Relaxed structures: La2AgAu3Sn4

One point defect at a time was put into La2AgAu3Sn4: Au-on-La antisite; Au vacancy (4-fold site); Au vacancy (5-fold site). The perfect cell has 30 atoms. Its lattice was held, and the atoms relaxed.

La2AgAu3Sn4 (P-4m2), relaxed in r2SCAN:
{"group": "P-4m2", "cell": {"a": 4.646, "c": 11.351}, "sites": [["Ag", "1a", 0, 0, 0], ["Au", "1b", 0.5, 0.5, 0], ["Au", "2g", 0, 0.5, 0.3639], ["La", "2g", 0, 0.5, 0.7608], ["Sn", "1c", 0.5, 0.5, 0.5], ["Sn", "1d", 0, 0, 0.5], ["Sn", "2g", 0, 0.5, 0.1309]]}

La2AgAu3Sn4 (P-4m2), relaxed in PBEsol:
{"group": "P-4m2", "cell": {"a": 4.599, "c": 11.264}, "sites": [["Ag", "1a", 0, 0, 0], ["Au", "1b", 0.5, 0.5, 0], ["Au", "2g", 0, 0.5, 0.3631], ["La", "2g", 0, 0.5, 0.7604], ["Sn", "1c", 0.5, 0.5, 0.5], ["Sn", "1d", 0, 0, 0.5], ["Sn", "2g", 0, 0.5, 0.1304]]}

A neutral Au-on-La antisite in La2AgAu3Sn4 (P-4m2), 30-atom cell, relaxed in r2SCAN:
30
Lattice="4.6457 4.6457 0 -4.6457 9.2913 0 0 0 11.3515" pbc="T T T"
Ag 0 9.291 0.178
Au -2.323 6.968 0.322
Au 0 2.323 1.398
Sn -2.22 4.479 1.58
Sn 2.323 4.646 1.581
Sn -2.426 9.458 1.58
La -0.009 6.94 2.855
La 0.009 11.643 2.855
Au 2.323 4.646 4.203
Au -2.133 9.174 4.197
Au 2.133 9.408 4.197
Sn -0.054 4.613 5.595
Sn 2.32 6.993 5.644
Sn -4.592 9.324 5.595
Sn -2.32 11.59 5.644
Sn -2.323 6.968 5.855
Sn 0 9.291 5.943
Au 0 2.323 7.175
Au 0.078 6.817 7.277
Au -0.078 11.766 7.277
La 2.323 4.646 8.649
La 2.35 9.222 8.662
La -2.35 9.36 8.662
Sn 0 2.323 9.837
Sn -0.173 7.073 9.892
Sn 0.173 11.51 9.892
Au 2.17 6.878 11.229
Au -2.17 11.704 11.229
Ag 0.044 4.759 11.309
Ag -0.044 13.824 11.309

A neutral Au-on-La antisite in La2AgAu3Sn4 (P-4m2), 30-atom cell, relaxed in PBEsol:
30
Lattice="4.5988 4.5988 0 -4.5988 9.1976 0 0 0 11.2645" pbc="T T T"
Ag 0 9.198 0.202
Au -2.299 6.898 0.356
Au 0 2.299 1.392
Sn 2.299 4.599 1.545
Sn -2.18 4.409 1.568
Sn -2.419 9.387 1.568
La -0.015 6.872 2.836
La 0.015 11.523 2.836
Au 2.299 4.599 4.146
Au -2.086 9.084 4.161
Au 2.086 9.312 4.161
Sn -0.059 4.563 5.535
Sn -4.54 9.233 5.535
Sn 2.287 6.916 5.604
Sn -2.287 11.479 5.604
Sn -2.299 6.898 5.817
Sn 0 9.198 5.939
Au 0 2.299 7.125
Au 0.075 6.726 7.235
Au -0.075 11.669 7.235
La 2.299 4.599 8.589
La 2.33 9.121 8.59
La -2.33 9.274 8.59
Sn 0 2.299 9.767
Sn -0.201 7.024 9.821
Sn 0.201 11.372 9.821
Au 2.141 6.812 11.124
Au -2.141 11.583 11.124
Ag 0.04 4.718 11.204
Ag -0.04 13.677 11.204

A neutral Au vacancy (4-fold site) in La2AgAu3Sn4 (P-4m2), 30-atom cell, relaxed in r2SCAN:
{"group": "C222", "cell": {"a": 6.57, "b": 19.71, "c": 11.351}, "sites": [["Ag", "2a", 0, 0, 0], ["Ag", "4g", 0, 0.3351, 0], ["Au", "4g", 0, 0.1612, 0], ["Au", "4k", 0.25, 0.25, 0.362], ["Au", "8l", 0.245, 0.0849, 0.6406], ["La", "4k", 0.25, 0.25, 0.7674], ["La", "8l", 0.2424, 0.0849, 0.2395], ["Sn", "2c", 0, 0.5, 0.5], ["Sn", "2d", 0, 0, 0.5], ["Sn", "4h", 0, 0.1675, 0.5], ["Sn", "4h", 0, 0.3344, 0.5], ["Sn", "4k", 0.25, 0.25, 0.127], ["Sn", "8l", 0.2277, 0.4245, 0.8754]]}

A neutral Au vacancy (4-fold site) in La2AgAu3Sn4 (P-4m2), 30-atom cell, relaxed in PBEsol:
{"group": "C222", "cell": {"a": 6.504, "b": 19.511, "c": 11.264}, "sites": [["Ag", "2a", 0, 0, 0], ["Ag", "4g", 0, 0.3343, 0], ["Au", "4g", 0, 0.1596, 0], ["Au", "4k", 0.25, 0.25, 0.3614], ["Au", "8l", 0.2457, 0.0848, 0.6432], ["La", "4k", 0.25, 0.25, 0.7678], ["La", "8l", 0.2394, 0.0856, 0.2409], ["Sn", "2c", 0, 0.5, 0.5], ["Sn", "2d", 0, 0, 0.5], ["Sn", "4h", 0, 0.1671, 0.5], ["Sn", "4h", 0, 0.3346, 0.5], ["Sn", "4k", 0.25, 0.25, 0.1262], ["Sn", "8l", 0.219, 0.4271, 0.8782]]}

A neutral Au vacancy (5-fold site) in La2AgAu3Sn4 (P-4m2), 30-atom cell, relaxed in r2SCAN:
29
Lattice="4.6457 4.6457 0 -4.6457 9.2913 0 0 0 11.3515" pbc="T T T"
Au -2.323 6.968 0.035
Ag 0 9.291 0.015
Sn 2.323 4.646 1.456
Sn -2.332 9.312 1.49
Sn 2.332 9.271 1.49
La 0 2.323 2.722
La 0.014 6.942 2.742
La -0.014 11.64 2.742
Au 2.323 4.646 4.144
Au -2.243 4.577 4.152
Au -2.403 9.36 4.152
Sn -2.323 6.968 5.611
Sn 0 9.291 5.6
Sn -0.021 0.108 5.837
Sn 2.217 2.341 5.83
Sn 0.021 4.538 5.837
Sn 2.429 6.95 5.83
Au -0.051 7.027 7.241
Au 0.051 11.556 7.241
La 2.323 4.646 8.59
La -2.279 9.25 8.654
La 2.279 9.332 8.654
Sn 0 2.323 9.379
Sn 0.041 6.912 9.929
Sn -0.041 11.671 9.929
Ag 0.007 0.194 11.279
Au 2.147 2.31 11.265
Ag -0.007 4.452 11.279
Au 2.498 6.982 11.265

A neutral Au vacancy (5-fold site) in La2AgAu3Sn4 (P-4m2), 30-atom cell, relaxed in PBEsol:
29
Lattice="4.5988 4.5988 0 -4.5988 9.1976 0 0 0 11.2645" pbc="T T T"
Au -2.299 6.898 0.044
Ag 0 9.198 0.017
Sn 2.299 4.599 1.433
Sn -2.314 9.229 1.472
Sn 2.314 9.167 1.472
La 0 2.299 2.708
La 0.008 6.876 2.723
La -0.008 11.519 2.723
Au -2.202 4.513 4.117
Au 2.299 4.599 4.11
Au -2.397 9.283 4.117
Sn 0 9.198 5.546
Sn -2.299 6.898 5.56
Sn -0.024 0.107 5.823
Sn 2.192 2.321 5.814
Sn 0.024 4.492 5.823
Sn 2.407 6.877 5.814
Au -0.057 6.964 7.203
Au 0.057 11.431 7.203
La 2.299 4.599 8.529
La -2.243 9.146 8.595
La 2.243 9.249 8.595
Sn 0 2.299 9.217
Sn 0.049 6.828 9.872
Sn -0.049 11.567 9.872
Ag 0.007 0.219 11.172
Au 2.101 2.29 11.154
Ag -0.007 4.38 11.172
Au 2.498 6.908 11.154
